Relaxed structures: Pt4NiAg

In Pt4NiAg, the spins of the Ni atoms were started parallel, alternating in sign from one plane of Ni to the next, or absent. The atoms, the lattice and the sizes of the moments relaxed in each state.

Pt4NiAg (P4/mmm), spins ferromagnetic, relaxed in PBEsol (VASP):
{"group": "P4/mmm", "cell": {"a": 2.737, "c": 11.603}, "sites": [["Ag", "1d", 0.5, 0.5, 0.5], ["Ni", "1a", 0, 0, 0], ["Pt", "2g", 0, 0, 0.3193], ["Pt", "2h", 0.5, 0.5, 0.1472]]}

Pt4NiAg (P4/mmm), spins alternating (001) planes, relaxed in r2SCAN (VASP):
{"group": "P4/mmm", "cell": {"a": 2.751, "c": 11.808}, "sites": [["Ag", "1d", 0.5, 0.5, 0.5], ["Ni", "1a", 0, 0, 0], ["Pt", "2g", 0, 0, 0.3189], ["Pt", "2h", 0.5, 0.5, 0.1466]]}

Pt4NiAg (P4/mmm), spins alternating (001) planes, relaxed in PBEsol (VASP):
{"group": "P4/mmm", "cell": {"a": 2.733, "c": 11.647}, "sites": [["Ag", "1d", 0.5, 0.5, 0.5], ["Ni", "1a", 0, 0, 0], ["Pt", "2g", 0, 0, 0.3192], ["Pt", "2h", 0.5, 0.5, 0.1472]]}

Pt4NiAg (started in P4/mmm), spins alternating (100) planes, relaxed in r2SCAN (VASP):
{"group": "Pmmm", "cell": {"a": 2.748, "b": 2.749, "c": 11.823}, "sites": [["Ag", "1h", 0.5, 0.5, 0.5], ["Ni", "1a", 0, 0, 0], ["Pt", "2q", 0, 0, 0.3187], ["Pt", "2t", 0.5, 0.5, 0.1468]]}

Pt4NiAg (P4/mmm), spins alternating (100) planes, relaxed in PBEsol (VASP):
{"group": "P4/mmm", "cell": {"a": 2.736, "c": 11.603}, "sites": [["Ag", "1d", 0.5, 0.5, 0.5], ["Ni", "1a", 0, 0, 0], ["Pt", "2g", 0, 0, 0.3185], ["Pt", "2h", 0.5, 0.5, 0.1468]]}

Pt4NiAg (P4/mmm), spins alternating (110) planes, relaxed in r2SCAN (VASP):
{"group": "P4/mmm", "cell": {"a": 2.757, "c": 11.747}, "sites": [["Ag", "1d", 0.5, 0.5, 0.5], ["Ni", "1a", 0, 0, 0], ["Pt", "2g", 0, 0, 0.3189], ["Pt", "2h", 0.5, 0.5, 0.1464]]}

Pt4NiAg (P4/mmm), spins alternating (110) planes, relaxed in PBEsol (VASP):
{"group": "P4/mmm", "cell": {"a": 2.748, "c": 11.494}, "sites": [["Ag", "1d", 0.5, 0.5, 0.5], ["Ni", "1a", 0, 0, 0], ["Pt", "2g", 0, 0, 0.3184], ["Pt", "2h", 0.5, 0.5, 0.1464]]}

Pt4NiAg (P4/mmm), no spin, relaxed in r2SCAN (VASP) (doubtful):
{"group": "P4/mmm", "cell": {"a": 2.76, "c": 11.662}, "sites": [["Ag", "1d", 0.5, 0.5, 0.5], ["Ni", "1a", 0, 0, 0], ["Pt", "2g", 0, 0, 0.3172], ["Pt", "2h", 0.5, 0.5, 0.1452]]}

Pt4NiAg (P4/mmm), no spin, relaxed in PBEsol (VASP):
{"group": "P4/mmm", "cell": {"a": 2.742, "c": 11.545}, "sites": [["Ag", "1d", 0.5, 0.5, 0.5], ["Ni", "1a", 0, 0, 0], ["Pt", "2g", 0, 0, 0.3183], ["Pt", "2h", 0.5, 0.5, 0.1466]]}
